Relaxed structures: Li2TiO3

In Li2TiO3, a fraction x of the Ti atoms was replaced by Zr. Every composition used one cell of 12 atoms with 2 of these sites, and the atoms and the lattice relaxed.

Li2TiO3 (C2/c), relaxed in vdW-DF-cx (SIESTA):
{"group": "C2/c", "cell": {"a": 5.164, "b": 8.628, "c": 5.035, "beta": 111.53}, "sites": [["Li", "4e", 0, 0.0812, 0.75], ["Li", "4e", 0, 0.244, 0.25], ["O", "4c", 0.25, 0.25, 0], ["O", "8f", 0.2226, 0.4261, 0.5095], ["Ti", "4e", 0, 0.4107, 0.75]]}

Li4ZrTiO6 (C2), relaxed in r2SCAN (VASP):
{"group": "C2", "cell": {"a": 5.232, "b": 8.822, "c": 5.202, "beta": 111.68}, "sites": [["Li", "2a", 0, 0.2492, 0], ["Li", "2a", 0, 0.9214, 0], ["Li", "2b", 0, 0.0787, 0.5], ["Li", "2b", 0, 0.761, 0.5], ["O", "4c", 0.2251, 0.4198, 0.27], ["O", "4c", 0.23, 0.5698, 0.7499], ["O", "4c", 0.2409, 0.2547, 0.7454], ["Ti", "2b", 0, 0.4097, 0.5], ["Zr", "2a", 0, 0.5914, 0]]}

Li4ZrTiO6 (C2), relaxed in vdW-DF-cx (SIESTA):
{"group": "C2", "cell": {"a": 5.257, "b": 8.869, "c": 5.205, "beta": 111.38}, "sites": [["Li", "2a", 0, 0.2485, 0], ["Li", "2a", 0, 0.9211, 0], ["Li", "2b", 0, 0.0791, 0.5], ["Li", "2b", 0, 0.7593, 0.5], ["O", "4c", 0.224, 0.4204, 0.2685], ["O", "4c", 0.2287, 0.57, 0.7477], ["O", "4c", 0.241, 0.2548, 0.7451], ["Ti", "2b", 0, 0.4101, 0.5], ["Zr", "2a", 0, 0.5914, 0]]}

Li2ZrO3 (C2/c), relaxed in r2SCAN (VASP):
{"group": "C2/c", "cell": {"a": 5.352, "b": 9.037, "c": 5.384, "beta": 111.79}, "sites": [["Li", "4e", 0, 0.0758, 0.75], ["Li", "4e", 0, 0.2407, 0.25], ["O", "4c", 0.25, 0.25, 0], ["O", "8f", 0.2319, 0.4241, 0.5116], ["Zr", "4e", 0, 0.4086, 0.75]]}

Li2ZrO3 (C2/c), relaxed in vdW-DF-cx (SIESTA):
{"group": "C2/c", "cell": {"a": 5.355, "b": 9.097, "c": 5.377, "beta": 111.19}, "sites": [["Li", "4e", 0, 0.077, 0.75], ["Li", "4e", 0, 0.2445, 0.25], ["O", "4c", 0.25, 0.25, 0], ["O", "8f", 0.2307, 0.4241, 0.5075], ["Zr", "4e", 0, 0.4085, 0.75]]}
